Relaxed structures: GaB5N5P

Biaxial strain was applied to GaB5N5P in the (0001) plane. Positive strain is tensile. Indices refer to the conventional cell of the ordered crystal (P3m1). The atoms and the rest of the lattice relaxed, so that the only stress is the imposed one.

GaB5N5P (P3m1), relaxed in PBE (VASP):
{"group": "P3m1", "cell": {"a": 2.78, "c": 13.975}, "sites": [["B", "1b", "1/3", "2/3", 0.1813], ["B", "1b", "1/3", "2/3", 0.4805], ["B", "1b", "1/3", "2/3", 0.8319], ["B", "1c", "2/3", "1/3", 0.3314], ["B", "1c", "2/3", "1/3", 0.6818], ["Ga", "1c", "2/3", "1/3", 0.0041], ["N", "1b", "1/3", "2/3", 0.2936], ["N", "1b", "1/3", "2/3", 0.9411], ["N", "1c", "2/3", "1/3", 0.1448], ["N", "1c", "2/3", "1/3", 0.4436], ["N", "1c", "2/3", "1/3", 0.7945], ["P", "1b", "1/3", "2/3", 0.6216]]}

GaB5N5P (P3m1), -2.4% biaxial strain in the (0001) plane, relaxed in PBE (VASP):
{"group": "P3m1", "cell": {"a": 2.713, "c": 14.074}, "sites": [["B", "1b", "1/3", "2/3", 0.1816], ["B", "1b", "1/3", "2/3", 0.4796], ["B", "1b", "1/3", "2/3", 0.832], ["B", "1c", "2/3", "1/3", 0.3312], ["B", "1c", "2/3", "1/3", 0.6838], ["Ga", "1c", "2/3", "1/3", 0.0056], ["N", "1b", "1/3", "2/3", 0.2936], ["N", "1b", "1/3", "2/3", 0.94], ["N", "1c", "2/3", "1/3", 0.1455], ["N", "1c", "2/3", "1/3", 0.4429], ["N", "1c", "2/3", "1/3", 0.7945], ["P", "1b", "1/3", "2/3", 0.6198]]}

GaB5N5P (P3m1), -1.2% biaxial strain in the (0001) plane, relaxed in PBE (VASP):
{"group": "P3m1", "cell": {"a": 2.746, "c": 14.016}, "sites": [["B", "1b", "1/3", "2/3", 0.1814], ["B", "1b", "1/3", "2/3", 0.4802], ["B", "1b", "1/3", "2/3", 0.8317], ["B", "1c", "2/3", "1/3", 0.3314], ["B", "1c", "2/3", "1/3", 0.6825], ["Ga", "1c", "2/3", "1/3", 0.0048], ["N", "1b", "1/3", "2/3", 0.2936], ["N", "1b", "1/3", "2/3", 0.9406], ["N", "1c", "2/3", "1/3", 0.1451], ["N", "1c", "2/3", "1/3", 0.4434], ["N", "1c", "2/3", "1/3", 0.7944], ["P", "1b", "1/3", "2/3", 0.6209]]}

GaB5N5P (P3m1), +1.2% biaxial strain in the (0001) plane, relaxed in PBE (VASP):
{"group": "P3m1", "cell": {"a": 2.813, "c": 13.938}, "sites": [["B", "1b", "1/3", "2/3", 0.1811], ["B", "1b", "1/3", "2/3", 0.4807], ["B", "1b", "1/3", "2/3", 0.8322], ["B", "1c", "2/3", "1/3", 0.3315], ["B", "1c", "2/3", "1/3", 0.6813], ["Ga", "1c", "2/3", "1/3", 0.0035], ["N", "1b", "1/3", "2/3", 0.2934], ["N", "1b", "1/3", "2/3", 0.9416], ["N", "1c", "2/3", "1/3", 0.1445], ["N", "1c", "2/3", "1/3", 0.4437], ["N", "1c", "2/3", "1/3", 0.7945], ["P", "1b", "1/3", "2/3", 0.622]]}

GaB5N5P (P3m1), +2.4% biaxial strain in the (0001) plane, relaxed in PBE (VASP):
{"group": "P3m1", "cell": {"a": 2.846, "c": 13.904}, "sites": [["B", "1b", "1/3", "2/3", 0.181], ["B", "1b", "1/3", "2/3", 0.4808], ["B", "1b", "1/3", "2/3", 0.8325], ["B", "1c", "2/3", "1/3", 0.3315], ["B", "1c", "2/3", "1/3", 0.681], ["Ga", "1c", "2/3", "1/3", 0.0029], ["N", "1b", "1/3", "2/3", 0.2933], ["N", "1b", "1/3", "2/3", 0.9421], ["N", "1c", "2/3", "1/3", 0.1442], ["N", "1c", "2/3", "1/3", 0.4437], ["N", "1c", "2/3", "1/3", 0.7946], ["P", "1b", "1/3", "2/3", 0.6224]]}

GaB5N5P (P3m1), +2.4% biaxial strain in the (0001) plane, other dimensions held, relaxed in PBE (VASP):
{"group": "P3m1", "cell": {"a": 2.846, "c": 13.976}, "sites": [["B", "1b", "1/3", "2/3", 0.1811], ["B", "1b", "1/3", "2/3", 0.4808], ["B", "1b", "1/3", "2/3", 0.8326], ["B", "1c", "2/3", "1/3", 0.3315], ["B", "1c", "2/3", "1/3", 0.6811], ["Ga", "1c", "2/3", "1/3", 0.0029], ["N", "1b", "1/3", "2/3", 0.2933], ["N", "1b", "1/3", "2/3", 0.942], ["N", "1c", "2/3", "1/3", 0.1442], ["N", "1c", "2/3", "1/3", 0.4436], ["N", "1c", "2/3", "1/3", 0.7946], ["P", "1b", "1/3", "2/3", 0.6225]]}
